Relaxed structures: Ti5In2

A uniaxial stress strained Ti5In2 along [001]. Positive strain is tensile. Indices refer to the conventional cell of the ordered crystal (C2/m). On the tetragonal axes of the simpler crystal in which Ti and In aren't told apart, [001] is of the type <210>. The atoms and the rest of the lattice relaxed, so that the only stress is the imposed one.

Ti5In2 (C2/m), relaxed in PBEsol (GPAW):
{"group": "C2/m", "cell": {"a": 9.668, "b": 3.874, "c": 6.611, "beta": 96.36}, "sites": [["In", "4i", 0.0716, 0.5, 0.7167], ["Ti", "2a", 0, 0, 0], ["Ti", "4i", 0.1495, 0, 0.4228], ["Ti", "4i", 0.2168, 0.5, 0.1399]]}

Ti5In2 (C2/m), -1% uniaxial strain along [001], relaxed in r2SCAN (VASP):
{"group": "C2/m", "cell": {"a": 9.832, "b": 3.93, "c": 6.614, "beta": 95.99}, "sites": [["In", "4i", 0.0712, 0.5, 0.7169], ["Ti", "2a", 0, 0, 0], ["Ti", "4i", 0.1497, 0, 0.423], ["Ti", "4i", 0.2183, 0.5, 0.1406]]}

Ti5In2 (C2/m), -1% uniaxial strain along [001], relaxed in PBEsol (GPAW):
{"group": "C2/m", "cell": {"a": 9.672, "b": 3.9, "c": 6.546, "beta": 96.21}, "sites": [["In", "4i", 0.0715, 0.5, 0.7164], ["Ti", "2a", 0, 0, 0], ["Ti", "4i", 0.1496, 0, 0.4225], ["Ti", "4i", 0.2171, 0.5, 0.1401]]}

Ti5In2 (C2/m), -2% uniaxial strain along [001], relaxed in r2SCAN (VASP):
{"group": "C2/m", "cell": {"a": 9.831, "b": 3.959, "c": 6.547, "beta": 95.81}, "sites": [["In", "4i", 0.0712, 0.5, 0.7165], ["Ti", "2a", 0, 0, 0], ["Ti", "4i", 0.1497, 0, 0.4228], ["Ti", "4i", 0.2185, 0.5, 0.1407]]}

Ti5In2 (C2/m), -2% uniaxial strain along [001], relaxed in PBEsol (GPAW):
{"group": "C2/m", "cell": {"a": 9.676, "b": 3.926, "c": 6.479, "beta": 96.04}, "sites": [["In", "4i", 0.0714, 0.5, 0.7161], ["Ti", "2a", 0, 0, 0], ["Ti", "4i", 0.1497, 0, 0.4223], ["Ti", "4i", 0.2174, 0.5, 0.1402]]}

Ti5In2 (C2/m), -3% uniaxial strain along [001], relaxed in r2SCAN (VASP):
{"group": "C2/m", "cell": {"a": 9.829, "b": 3.988, "c": 6.48, "beta": 95.6}, "sites": [["In", "4i", 0.0712, 0.5, 0.7162], ["Ti", "2a", 0, 0, 0], ["Ti", "4i", 0.1498, 0, 0.4225], ["Ti", "4i", 0.2186, 0.5, 0.1407]]}

Ti5In2 (C2/m), -3% uniaxial strain along [001], relaxed in PBEsol (GPAW):
{"group": "C2/m", "cell": {"a": 9.68, "b": 3.954, "c": 6.413, "beta": 95.83}, "sites": [["In", "4i", 0.0713, 0.5, 0.7157], ["Ti", "2a", 0, 0, 0], ["Ti", "4i", 0.1498, 0, 0.4219], ["Ti", "4i", 0.2177, 0.5, 0.1402]]}

Ti5In2 (C2/m), -3% uniaxial strain along [001], other dimensions held, relaxed in r2SCAN (VASP):
{"group": "C2/m", "cell": {"a": 9.831, "b": 3.902, "c": 6.48, "beta": 95.94}, "sites": [["In", "4i", 0.0711, 0.5, 0.7158], ["Ti", "2a", 0, 0, 0], ["Ti", "4i", 0.15, 0, 0.4221], ["Ti", "4i", 0.2183, 0.5, 0.1403]]}

Ti5In2 (C2/m), -3% uniaxial strain along [001], other dimensions held, relaxed in PBEsol (GPAW):
{"group": "C2/m", "cell": {"a": 9.665, "b": 3.874, "c": 6.413, "beta": 96.17}, "sites": [["In", "4i", 0.0713, 0.5, 0.7153], ["Ti", "2a", 0, 0, 0], ["Ti", "4i", 0.1499, 0, 0.4215], ["Ti", "4i", 0.2172, 0.5, 0.1398]]}
